Orthorhombic Mn3IrSi from first principles

The starting structure is Materials Project mp-20330.

Method
VASP relaxed the atoms and the lattice in PBE, with PBE PAW potentials (Si, Mn_pv, Ir), a 520 eV cutoff, Gaussian smearing of 0.1 eV and 4×4×4 k-points along the computed cell's own vectors. The spins are collinear and spin–orbit coupling is left out, so no moment has an orbital part. An atom's moment is the part within a sphere round it, so the atoms' moments needn't add up to the cell's. In a test, such moments on V to Ni lay typically 0.2 to 0.4 μB from measured ordered moments. In a test, a search of spin orders like the one below ended with antiparallel spins for three in four known antiferromagnets, and with parallel ones for seven in eight ferromagnets.

Computing times, on virtual CPUs of a shared Intel Xeon server
Method | k-points | Work | Runs | Total CPU time
PBE (VASP) | 4×4×4 | 1 cell of 20 atoms, relaxed | 15 | 9 h
A total includes any relaxation, mostly from another method's geometry, and further runs for band edges, spin states, other properties or references, whose cells and meshes can differ.

The PBE formation energy is against the pure elements, each relaxed by the same method, and has no fitted corrections. In a test on known compounds, such values lay typically 0.05 eV per atom from measured enthalpies, and over 0.18 in one case of ten. It doesn't show whether the crystal is stable against other compounds.

Structure
The crystal is orthorhombic (P212121). Its 20-atom cell in fractional coordinates:
a, b, c = 6.462, 6.413, 6.413 Å; α, β, γ = 90°, 90°, 90°
Si 0.9388 0.5597 0.439
Si 0.5612 0.4403 0.939
Si 0.4388 0.9403 0.561
Si 0.0612 0.0597 0.061
Mn 0.5404 0.6109 0.2948
Mn 0.7962 0.9548 0.3834
Mn 0.0404 0.8891 0.7052
Mn 0.869 0.7135 0.0507
Mn 0.7038 0.0452 0.8834
Mn 0.631 0.2865 0.5507
Mn 0.131 0.2135 0.4493
Mn 0.369 0.7865 0.9493
Mn 0.2962 0.5452 0.6166
Mn 0.4596 0.1109 0.2052
Mn 0.2038 0.4548 0.1166
Mn 0.9596 0.3891 0.7948
Ir 0.3143 0.1876 0.8157
Ir 0.1857 0.8124 0.3157
Ir 0.8143 0.3124 0.1843
Ir 0.6857 0.6876 0.6843

Spin moments in μB, in the same order of atoms:
PBE: −0.01 −0.01 0.01 0.01 2.93 2.99 −2.93 −2.87 2.99 −2.87 2.88 2.88 −2.98 −2.93 −2.98 2.93 −0.05 −0.05 0.05 0.05

Results
Net spin moment of the 20-atom cell: PBE gives 0.01 μB
Formation energy: PBE gives −0.294 eV/atom
Volume: PBE gives 13.29 Å³ per atom

In PBE the state given has antiparallel spins that cancel, and no gap or one of under 0.1 eV. Its spins started with sizes of 4 μB on Mn. The crystal was first relaxed from a start with parallel spins, and two other patterns of signs were then tried at that geometry. The lower lay 108 meV per atom of Mn below the first state, so it was relaxed in its turn and is the one given. The first had parallel spins, with a net moment of 25.52 μB for this cell. An order that wasn't tried may lie lower. The relaxation kept the symmetry of the atoms and their starting spins. Any distortions of under 0.02 Å were then averaged out. The crystal started in the space group P213 and ended in P212121. That change may belong to this one state at 0 K, and need not be seen in a sample.